MnS5F (C2)

The starting structure is a calculated one from the Alexandria database (agm005786126).

Method
The geometry is from rev-vdW-DF2 (VASP, 520 eV cutoff) under symmetry constraints. Single-point runs followed with the hybrid HSE06 (VASP).

Computing times, on virtual CPUs of a shared AMD EPYC server
Method | k-points | One run
rev-vdW-DF2 (VASP) | 10×9×5 | not given
r2SCAN+rVV10 (VASP) | 10×9×5 | not given
SCAN+rVV10 (VASP) | 10×9×5 | not given
HSE06 (VASP) | 8×8×4 | not given
PBEsol+DMFT (w2dynamics) | 8×8×8 | 7.1 min on 8 CPUs
One run is the wall time to compute the 7-atom cell from scratch, at fixed geometry with those k-points, plus any analysis of its bands, orbitals and charges, which differs between methods. HSE06 (VASP) takes its exact exchange from every second k-point along each axis. DMFT's k-points and times are for primitive cells, which can have fewer atoms, and one run covers its bands and all the iterations of its loop.

The formation energy's elemental references include antiferromagnetic fcc Mn and the S8 molecule. HSE06 tends to make a metal's bands too wide and its moments too large, so a GGA is often nearer to measurement. The density of states is a broadened average over interpolated bands, and can be 20% or more from the value at the Fermi level itself. The spins were started parallel, and another order may lie lower.

Structure
{"space_group": "C2 (No. 5)", "abc_angstrom": [5.384, 14.526, 4.214], "angles": [90, 124.07, 90], "sites": [["F", "2b", 0, 0.0529, 0.5], ["S", "4c", 0.3547, 0.1686, 0.2183], ["S", "2b", 0, 0.3332, 0.5], ["S", "4c", 0.2825, 0.9163, 0.0311], ["Mn", "2a", 0, 0.0517, 0]]}

Properties
Method | Formation energy (eV/atom) | Spin moment per atom (μB) | Volume per atom (Å³) | Density of states at E_F (states/eV per atom)
rev-vdW-DF2 | −0.519 | 0.50 | 19.50 | 0.30
HSE06 | n/a | 0.53 | n/a | 0.19

It has no band gap in rev-vdW-DF2, and the states at the Fermi level are mainly S p and Mn d. It has none in HSE06 either. Dynamical mean-field theory (PBEsol+DMFT in w2dynamics; U = 6.8 eV and J = 0.76 eV on Mn d; a static U of 12 eV on F p and 3 eV on S p) describes the paramagnet at 600 K. Such results depend on U and J, and some true Mott insulators stay metals. The paramagnet is a metal whose carriers scatter off the localised d electrons of Mn, so no mass enhancement is given. It has unscreened d moments of up to 4.2 μB.